Relaxed structures: BeTe

The crystal structure of BeTe was changed from zinc blende to P42/mnm or rocksalt. The composition was held, and the atoms and the lattice relaxed within each structure's symmetry.

BeTe (F-43m), relaxed in MS1 (VASP):
{"group": "F-43m", "cell": {"a": 5.65}, "sites": [["Be", "4a", 0, 0, 0], ["Te", "4c", 0.25, 0.25, 0.25]]}

BeTe (F-43m), relaxed in r2SCAN+rVV10 (VASP):
{"group": "F-43m", "cell": {"a": 5.647}, "sites": [["Be", "4a", 0, 0, 0], ["Te", "4c", 0.25, 0.25, 0.25]]}

BeTe (P42/mnm), relaxed in MS1 (VASP):
{"group": "P4_2/mnm", "cell": {"a": 6.886, "c": 4.003}, "sites": [["Be", "4f", 0.1713, 0.1713, 0], ["Te", "4g", 0.1876, 0.8124, 0]]}

BeTe (P42/mnm), relaxed in r2SCAN+rVV10 (VASP):
{"group": "P4_2/mnm", "cell": {"a": 6.863, "c": 4.011}, "sites": [["Be", "4f", 0.1693, 0.1693, 0], ["Te", "4g", 0.1906, 0.8094, 0]]}

BeTe (Fm-3m), unstable to distortion according to a learned potential, relaxed in r2SCAN (VASP):
{"group": "Fm-3m", "cell": {"a": 5.37}, "sites": [["Be", "4a", 0, 0, 0], ["Te", "4b", 0, 0, 0.5]]}

BeTe (Fm-3m), unstable to distortion according to a learned potential, relaxed in LDA (Quantum ESPRESSO):
{"group": "Fm-3m", "cell": {"a": 5.267}, "sites": [["Be", "4a", 0, 0, 0], ["Te", "4b", 0, 0, 0.5]]}

BeTe (Fm-3m), unstable to distortion according to a learned potential, relaxed in MS1 (VASP):
{"group": "Fm-3m", "cell": {"a": 5.316}, "sites": [["Be", "4a", 0, 0, 0], ["Te", "4b", 0, 0, 0.5]]}

BeTe (Fm-3m), unstable to distortion according to a learned potential, relaxed in r2SCAN+rVV10 (VASP):
{"group": "Fm-3m", "cell": {"a": 5.356}, "sites": [["Be", "4a", 0, 0, 0], ["Te", "4b", 0, 0, 0.5]]}
